Orthorhombic Pb4Cd4SeSTe6 from first principles

Pb4Cd4SeSTe6 was built from Pb2Cd2SeTe3 (Pmm2; itself made from PbTe by substitution) by replacing 50% of the Se by S in an ordered pattern.

How was it computed?
r2SCAN: meta-GGA DFT (VASP), gave the structure
HSE06: hybrid DFT (VASP), at the r2SCAN geometry
PBEsol: plane-wave DFT (GPAW), relaxed for itself

Computing times, on virtual CPUs of a shared Intel Xeon server
Method | k-points | One run
r2SCAN (VASP) | 4×4×4 | not given
r2SCAN (GPAW) | 4×4×4 | 25 min on 8 CPUs
PBEsol (GPAW) | 4×4×4 | 4.8 min on 8 CPUs
r2SCANh (VASP) | 2×2×2 | not given
HSE06 (VASP) | 2×2×2 | not given
One run is the wall time to compute the 16-atom cell from scratch, at fixed geometry with those k-points, plus any analysis of its bands, orbitals and charges, which differs between methods.

A machine-learned potential finds that this structure, once disturbed, distorts and gains at least 9 meV per atom. Spin-orbit coupling is left out of the properties listed below, though the crystal holds Pb and Te. The formation energy's elemental references include the S8 molecule.

Where are the atoms?
The crystal is orthorhombic (Fmm2). Its primitive cell in extended XYZ format, in Å:
16
Lattice="-4.3686 6.2424 0 -4.3686 -6.2424 0 4.3686 0 8.7729" pbc="T T T"
S -2.184 -3.121 6.75
Se -2.184 3.121 6.88
Cd -6.553 0.015 2.172
Cd -2.184 -0.015 2.172
Cd -0.091 -3.121 8.548
Cd 0.091 3.121 8.548
Te 0 0 0.139
Te -4.369 0 0.139
Te 0 0 4.251
Te -4.369 0 4.251
Te -2.184 -3.121 2.163
Te -2.184 3.121 2.037
Pb -4.33 -3.121 4.44
Pb -0.039 -3.121 4.44
Pb 2.184 0.04 6.627
Pb -2.184 -0.04 6.627

What does the calculation predict?
Property | Method and value
Band gap (eV) | r2SCAN gives 0.04, HSE06 gives 0.24, PBEsol gives 0.00
Formation energy (eV/atom) | r2SCAN gives −0.472, PBEsol gives −0.328
Volume per atom (Å³) | r2SCAN gives 29.91, PBEsol gives 28.40

What is known of its stability?
At 0 K, the machine-learned potential PET-OMAD-S finds it unstable, with imaginary vibration at the zone centre (down to 27i cm⁻¹).